Crystal record: W4Sn3MoS16 (P-6m2)

This crystal was modelled from WMoS4 (P-6m2; itself made from WS2 by substitution) by replacing 75% of the Mo by Sn in an ordered pattern.

Structure relaxed by PBE+D3(BJ) in a DFT program.

Computing times, on virtual CPUs of a shared Intel Xeon (Granite Rapids) server
Method | k-points | One run
PBE+D3(BJ) | 6×6×3 | 3.6 min on 1 CPU
One run is the wall time to compute the 24-atom cell from scratch, at fixed geometry with those k-points, plus any analysis of its bands, orbitals and charges, which differs between methods.

The density of states is a broadened average over interpolated bands, and can be 20% or more from the value at the Fermi level itself. The formation energy's elemental references include the S8 molecule.

{"space_group": "P-6m2 (No. 187)", "abc_angstrom": [6.656, 6.656, 11.983], "angles": [90, 90, 120], "sites": [["S", "6n", 0.1799, 0.3598, 0.3659], ["S", "2i", 0.6667, 0.3333, 0.3609], ["S", "6n", 0.3331, 0.1666, 0.1266], ["S", "2h", 0.3333, 0.6667, 0.1264], ["Sn", "3k", 0.3324, 0.1662, 0.5], ["Mo", "1d", 0.3333, 0.6667, 0.5], ["W", "3j", 0.1666, 0.3332, 0], ["W", "1e", 0.6667, 0.3333, 0]]}

Its PBE+D3(BJ) energy of mixing from WMoS4 and WSnS4 in the P-6m2 structure is +65 meV/atom.

Method | Formation energy (eV/atom) | Volume per atom (Å³) | Density of states within 0.4 eV of E_F (states/eV per atom)
PBE+D3(BJ) | −0.555 | 19.15 | 0.17

It has no band gap in PBE+D3(BJ), and the states at the Fermi level are mainly S p and Mo d.